V2CrS4Se2 (P3m1)

The starting structure is a calculated one from the Alexandria database (agm004562629).

Structure relaxed by rev-vdW-DF2 in the program VASP. Also run on that structure: r2SCAN+rVV10 (VASP), r2SCAN-L (VASP) and the hybrid HSE06 (VASP).

Computing times, on virtual CPUs of a shared AMD EPYC server
Method | k-points | One run
rev-vdW-DF2 (VASP) | 12×12×2 | not given
r2SCAN+rVV10 (VASP) | 12×12×2 | not given
r2SCAN-L (VASP) | 12×12×2 | not given
HSE06 (VASP) | 7×7×1 | not given
PBEsol+DMFT (w2dynamics) | 14×14×2 | 19 min on 8 CPUs
One run is the wall time to compute the 9-atom cell from scratch, at fixed geometry with those k-points, plus any analysis of its bands, orbitals and charges, which differs between methods. DMFT's k-points and times are for primitive cells, which can have fewer atoms, and one run covers its bands and all the iterations of its loop.

The formation energy's elemental references include the S8 molecule. r2SCAN-L is an orbital-free form of r2SCAN, which takes the density's Laplacian in place of the kinetic energy density. The density of states is a broadened average over interpolated bands, and can be 20% or more from the value at the Fermi level itself. The spins were started parallel, and another order may lie lower. A review of the runs doubts the spin moment per atom from HSE06 (VASP), as the run may have ended in a false, metastable or unconverged electronic or spin state.

data_V2CrS4Se2
_symmetry_space_group_name_H-M 'P3m1'
_symmetry_Int_Tables_number 156
_cell_length_a 3.169
_cell_length_b 3.169
_cell_length_c 18.704
_cell_angle_alpha 90
_cell_angle_beta 90
_cell_angle_gamma 120
loop_
_atom_site_label
_atom_site_fract_x
_atom_site_fract_y
_atom_site_fract_z
S1 0 0 0.593
S2 0 0 0.7511
S3 0.3333 0.6667 0.2756
S4 0.3333 0.6667 0.434
V1 0 0 0.355
V2 0.3333 0.6667 0.672
Cr1 0 0 0.9987
Se1 0.3333 0.6667 0.0831
Se2 0.3333 0.6667 0.9143

Property | Method and value
Formation energy (eV/atom) | rev-vdW-DF2 gives −0.850
Spin moment per atom (μB) | rev-vdW-DF2 gives 0.16, r2SCAN+rVV10 gives 0.42, r2SCAN-L gives 0.20, HSE06 gives 0.22
Volume per atom (Å³) | rev-vdW-DF2 gives 18.08
Density of states at E_F (states/eV per atom) | rev-vdW-DF2 gives 0.50, r2SCAN+rVV10 gives 0.33, r2SCAN-L gives 0.30

It has no band gap in rev-vdW-DF2, and the states at the Fermi level are mainly V d and Cr d. Dynamical mean-field theory (PBEsol+DMFT in w2dynamics; U = 4.5 eV and J = 0.7 eV on Cr d; U = 4.9 eV and J = 0.64 eV on V d; a static U of 3 eV on S p and 3 eV on Se p) describes the paramagnet at 600 K. Such results depend on U and J, and some true Mott insulators stay metals. The paramagnet is a metal whose quasiparticles are damped, so its mass enhancement is rough. It has a mass enhancement of 1.5 and no large unscreened d moment.